Relaxed structures: Y2HfN3

In Y2HfN3, every N atom was replaced by C, O or P. Each began in the structure of Y2HfN3, and the atoms and the lattice relaxed within its symmetry.

Y2HfN3 (I4/mmm), relaxed in rev-vdW-DF2 (VASP):
{"group": "I4/mmm", "cell": {"a": 3.361, "c": 14.192}, "sites": [["Hf", "2a", 0, 0, 0], ["N", "2b", 0, 0, 0.5], ["N", "4e", 0, 0, 0.1575], ["Y", "4e", 0, 0, 0.335]]}

Y2HfN3 (I4/mmm), relaxed in revTPSS (VASP):
{"group": "I4/mmm", "cell": {"a": 3.366, "c": 14.211}, "sites": [["Hf", "2a", 0, 0, 0], ["N", "2b", 0, 0, 0.5], ["N", "4e", 0, 0, 0.1572], ["Y", "4e", 0, 0, 0.3352]]}

Y2HfN3 (I4/mmm), relaxed in rMS-RPBEl (VASP):
{"group": "I4/mmm", "cell": {"a": 3.377, "c": 14.265}, "sites": [["Hf", "2a", 0, 0, 0], ["N", "2b", 0, 0, 0.5], ["N", "4e", 0, 0, 0.1568], ["Y", "4e", 0, 0, 0.3358]]}

Y2HfN3 (I4/mmm), relaxed in HSE06 (our DFT code):
{"group": "I4/mmm", "cell": {"a": 3.362, "c": 14.196}, "sites": [["Hf", "2a", 0, 0, 0], ["N", "2b", 0, 0, 0.5], ["N", "4e", 0, 0, 0.1575], ["Y", "4e", 0, 0, 0.3351]]}

Y2HfN3 (I4/mmm), relaxed in HISS (our DFT code):
{"group": "I4/mmm", "cell": {"a": 3.356, "c": 14.172}, "sites": [["Hf", "2a", 0, 0, 0], ["N", "2b", 0, 0, 0.5], ["N", "4e", 0, 0, 0.1574], ["Y", "4e", 0, 0, 0.3351]]}

Y2HfN3 (I4/mmm), relaxed in LDA (SIESTA):
{"group": "I4/mmm", "cell": {"a": 3.323, "c": 14.044}, "sites": [["Hf", "2a", 0, 0, 0], ["N", "2b", 0, 0, 0.5], ["N", "4e", 0, 0, 0.1573], ["Y", "4e", 0, 0, 0.335]]}

Y2HfC3 (I4/mmm), relaxed in PBEsol (our DFT code):
{"group": "I4/mmm", "cell": {"a": 3.442, "c": 14.678}, "sites": [["C", "2b", 0, 0, 0.5], ["C", "4e", 0, 0, 0.156], ["Hf", "2a", 0, 0, 0], ["Y", "4e", 0, 0, 0.3357]]}

Y2HfC3 (I4/mmm), relaxed in rev-vdW-DF2 (VASP):
{"group": "I4/mmm", "cell": {"a": 3.462, "c": 14.748}, "sites": [["C", "2b", 0, 0, 0.5], ["C", "4e", 0, 0, 0.1563], ["Hf", "2a", 0, 0, 0], ["Y", "4e", 0, 0, 0.3356]]}

Y2HfC3 (I4/mmm), relaxed in revTPSS (VASP):
{"group": "I4/mmm", "cell": {"a": 3.469, "c": 14.75}, "sites": [["C", "2b", 0, 0, 0.5], ["C", "4e", 0, 0, 0.1561], ["Hf", "2a", 0, 0, 0], ["Y", "4e", 0, 0, 0.3358]]}

Y2HfC3 (I4/mmm), relaxed in rMS-RPBEl (VASP):
{"group": "I4/mmm", "cell": {"a": 3.485, "c": 14.84}, "sites": [["C", "2b", 0, 0, 0.5], ["C", "4e", 0, 0, 0.1552], ["Hf", "2a", 0, 0, 0], ["Y", "4e", 0, 0, 0.3363]]}

Y2HfC3 (I4/mmm), relaxed in HSE06 (our DFT code):
{"group": "I4/mmm", "cell": {"a": 3.472, "c": 14.799}, "sites": [["C", "2b", 0, 0, 0.5], ["C", "4e", 0, 0, 0.1555], ["Hf", "2a", 0, 0, 0], ["Y", "4e", 0, 0, 0.3359]]}

Y2HfC3 (I4/mmm), relaxed in HISS (our DFT code):
{"group": "I4/mmm", "cell": {"a": 3.471, "c": 14.782}, "sites": [["C", "2b", 0, 0, 0.5], ["C", "4e", 0, 0, 0.1552], ["Hf", "2a", 0, 0, 0], ["Y", "4e", 0, 0, 0.3358]]}

Y2HfO3 (I4/mmm), unstable to distortion according to a learned potential, relaxed in PBEsol (our DFT code) (doubtful: two programs disagree under PBEsol):
{"group": "I4/mmm", "cell": {"a": 3.316, "c": 14.03}, "sites": [["Hf", "2a", 0, 0, 0], ["O", "2b", 0, 0, 0.5], ["O", "4e", 0, 0, 0.166], ["Y", "4e", 0, 0, 0.3377]]}

Y2HfO3 (I4/mmm), unstable to distortion according to a learned potential, relaxed in rev-vdW-DF2 (VASP):
{"group": "I4/mmm", "cell": {"a": 3.333, "c": 14.135}, "sites": [["Hf", "2a", 0, 0, 0], ["O", "2b", 0, 0, 0.5], ["O", "4e", 0, 0, 0.1671], ["Y", "4e", 0, 0, 0.3386]]}

Y2HfO3 (I4/mmm), unstable to distortion according to a learned potential, relaxed in revTPSS (VASP):
{"group": "I4/mmm", "cell": {"a": 3.334, "c": 14.127}, "sites": [["Hf", "2a", 0, 0, 0], ["O", "2b", 0, 0, 0.5], ["O", "4e", 0, 0, 0.1662], ["Y", "4e", 0, 0, 0.3382]]}

Y2HfO3 (I4/mmm), unstable to distortion according to a learned potential, relaxed in rMS-RPBEl (VASP):
{"group": "I4/mmm", "cell": {"a": 3.346, "c": 14.525}, "sites": [["Hf", "2a", 0, 0, 0], ["O", "2b", 0, 0, 0.5], ["O", "4e", 0, 0, 0.1755], ["Y", "4e", 0, 0, 0.3445]]}

Y2HfO3 (I4/mmm), unstable to distortion according to a learned potential, relaxed in HSE06 (our DFT code):
{"group": "I4/mmm", "cell": {"a": 3.329, "c": 14.296}, "sites": [["Hf", "2a", 0, 0, 0], ["O", "2b", 0, 0, 0.5], ["O", "4e", 0, 0, 0.1752], ["Y", "4e", 0, 0, 0.3444]]}

Y2HfO3 (I4/mmm), unstable to distortion according to a learned potential, relaxed in HISS (our DFT code):
{"group": "I4/mmm", "cell": {"a": 3.32, "c": 14.29}, "sites": [["Hf", "2a", 0, 0, 0], ["O", "2b", 0, 0, 0.5], ["O", "4e", 0, 0, 0.1759], ["Y", "4e", 0, 0, 0.3445]]}

Y2HfP3 (I4/mmm), relaxed in rev-vdW-DF2 (VASP):
{"group": "I4/mmm", "cell": {"a": 3.883, "c": 16.392}, "sites": [["Hf", "2a", 0, 0, 0], ["P", "2b", 0, 0, 0.5], ["P", "4e", 0, 0, 0.1607], ["Y", "4e", 0, 0, 0.333]]}

Y2HfP3 (I4/mmm), relaxed in revTPSS (VASP):
{"group": "I4/mmm", "cell": {"a": 3.886, "c": 16.398}, "sites": [["Hf", "2a", 0, 0, 0], ["P", "2b", 0, 0, 0.5], ["P", "4e", 0, 0, 0.1604], ["Y", "4e", 0, 0, 0.3332]]}

Y2HfP3 (I4/mmm), relaxed in rMS-RPBEl (VASP):
{"group": "I4/mmm", "cell": {"a": 3.91, "c": 16.504}, "sites": [["Hf", "2a", 0, 0, 0], ["P", "2b", 0, 0, 0.5], ["P", "4e", 0, 0, 0.1601], ["Y", "4e", 0, 0, 0.3334]]}

Y2HfP3 (I4/mmm), relaxed in HSE06 (our DFT code):
{"group": "I4/mmm", "cell": {"a": 3.892, "c": 16.443}, "sites": [["Hf", "2a", 0, 0, 0], ["P", "2b", 0, 0, 0.5], ["P", "4e", 0, 0, 0.1606], ["Y", "4e", 0, 0, 0.3332]]}

Y2HfP3 (I4/mmm), relaxed in HISS (our DFT code):
{"group": "I4/mmm", "cell": {"a": 3.89, "c": 16.433}, "sites": [["Hf", "2a", 0, 0, 0], ["P", "2b", 0, 0, 0.5], ["P", "4e", 0, 0, 0.1605], ["Y", "4e", 0, 0, 0.3333]]}

Y2HfP3 (I4/mmm), relaxed in LDA (SIESTA):
{"group": "I4/mmm", "cell": {"a": 3.826, "c": 16.157}, "sites": [["Hf", "2a", 0, 0, 0], ["P", "2b", 0, 0, 0.5], ["P", "4e", 0, 0, 0.1607], ["Y", "4e", 0, 0, 0.333]]}

Y2HfO3 (I4/mmm), held on the lattice of Y2HfN3, relaxed in r2SCAN (our DFT code):
{"group": "I4/mmm", "cell": {"a": 3.371, "c": 14.232}, "sites": [["Hf", "2a", 0, 0, 0], ["O", "2b", 0, 0, 0.5], ["O", "4e", 0, 0, 0.1739], ["Y", "4e", 0, 0, 0.3428]]}

Y2HfO3 (I4/mmm), held on the lattice of Y2HfN3, relaxed in PBEsol (our DFT code):
{"group": "I4/mmm", "cell": {"a": 3.346, "c": 14.132}, "sites": [["Hf", "2a", 0, 0, 0], ["O", "2b", 0, 0, 0.5], ["O", "4e", 0, 0, 0.1669], ["Y", "4e", 0, 0, 0.3387]]}

Y2HfO3 (I4/mmm), held on the lattice of Y2HfN3, relaxed in rev-vdW-DF2 (VASP):
{"group": "I4/mmm", "cell": {"a": 3.361, "c": 14.192}, "sites": [["Hf", "2a", 0, 0, 0], ["O", "2b", 0, 0, 0.5], ["O", "4e", 0, 0, 0.1678], ["Y", "4e", 0, 0, 0.3393]]}

Y2HfO3 (I4/mmm), held on the lattice of Y2HfN3, relaxed in revTPSS (VASP):
{"group": "I4/mmm", "cell": {"a": 3.366, "c": 14.211}, "sites": [["Hf", "2a", 0, 0, 0], ["O", "2b", 0, 0, 0.5], ["O", "4e", 0, 0, 0.1669], ["Y", "4e", 0, 0, 0.3391]]}

Y2HfO3 (I4/mmm), held on the lattice of Y2HfN3, relaxed in rMS-RPBEl (VASP):
{"group": "I4/mmm", "cell": {"a": 3.377, "c": 14.265}, "sites": [["Hf", "2a", 0, 0, 0], ["O", "2b", 0, 0, 0.5], ["O", "4e", 0, 0, 0.1734], ["Y", "4e", 0, 0, 0.3433]]}

Y2HfO3 (I4/mmm), held on the lattice of Y2HfN3, relaxed in HSE06 (our DFT code):
{"group": "I4/mmm", "cell": {"a": 3.362, "c": 14.196}, "sites": [["Hf", "2a", 0, 0, 0], ["O", "2b", 0, 0, 0.5], ["O", "4e", 0, 0, 0.1747], ["Y", "4e", 0, 0, 0.344]]}

Y2HfO3 (I4/mmm), held on the lattice of Y2HfN3, relaxed in HISS (our DFT code):
{"group": "I4/mmm", "cell": {"a": 3.356, "c": 14.172}, "sites": [["Hf", "2a", 0, 0, 0], ["O", "2b", 0, 0, 0.5], ["O", "4e", 0, 0, 0.1753], ["Y", "4e", 0, 0, 0.3441]]}
